Computed properties of CuZnGa2 (Cmcm)

The starting structure is a calculated one from the Alexandria database (agm002209090).

Structure relaxed by r2SCAN in our DFT code. Relaxed separately: the hybrid HSE06 (our DFT code), PBEsol (our DFT code) and the hybrid HSE12+SOC (our DFT code).

Computing times, on virtual CPUs of a shared Intel Xeon server
Method | k-points | One run
r2SCAN (our DFT code) | 11×5×11 | 2.9 min on 1 CPU
r2SCAN (GPAW) | 11×5×11 | not given
PBEsol (our DFT code) | 11×5×11 | 2 min on 1 CPU
MS0 (VASP) | 11×5×11 | not given
r2SCAN (our DFT code, second run) | 11×5×11 | 84 s on 1 CPU
HSE06 (our DFT code) | 9×4×9 | 2 min on 6 CPUs
HSE12+SOC (our DFT code) | 9×4×9 | 6.6 min on 16 CPUs
One run is the wall time to compute the 8-atom cell from scratch, at fixed geometry with those k-points, plus any analysis of its bands, orbitals and charges, which differs between methods.

HSE06 tends to make a metal's bands too wide and its moments too large, so a GGA is often nearer to measurement. HSE12+SOC tends to make a metal's bands too wide and its moments too large, so a GGA is often nearer to measurement. HSE12 is a refit of the screened hybrid HSE06, with more exact exchange. The density of states is a broadened average over interpolated bands, and can be 20% or more from the value at the Fermi level itself. The k-mesh alone can make changes of about 3% in the density of states, so its trend here is hardly resolved.

The crystal is orthorhombic (Cmcm). Its primitive cell in extended XYZ format, in Å:
8
Lattice="0 3.8203 0 7.4338 0 0 0 -1.9102 -4.3105" pbc="T T T"
Cu 5.575 0 -1.834
Cu 1.858 1.91 -2.476
Zn 5.575 1.91 -3.687
Zn 1.858 0 -0.623
Ga 0.351 0 -3.085
Ga 7.083 1.91 -1.225
Ga 4.068 1.91 -1.225
Ga 3.366 0 -3.085

At 0 K, PBEsol finds no imaginary vibration at the zone centre.

Property | r2SCAN | HSE06 | PBEsol | HSE12+SOC
Formation energy (eV/atom) | 0.011 | −0.018 | −0.019 | n/a
Volume per atom (Å³) | 15.30 | 15.83 | 15.13 | 15.76
Bulk modulus (GPa) | n/a | 77 | 89 | n/a
Density of states at E_F (states/eV per atom) | 0.24 | 0.25 | 0.26 | 0.24
Shear modulus (GPa) | n/a | n/a | 25 | n/a
Debye temperature from elasticity (K) | n/a | n/a | 250 | n/a
Highest phonon at Γ (cm⁻¹) | n/a | 210 | 219 | n/a

It has no band gap in r2SCAN. It has none in HSE06 or HSE12+SOC either. The machine-learned potential SevenNet-0 has no result, as it relaxes the parent to another structure.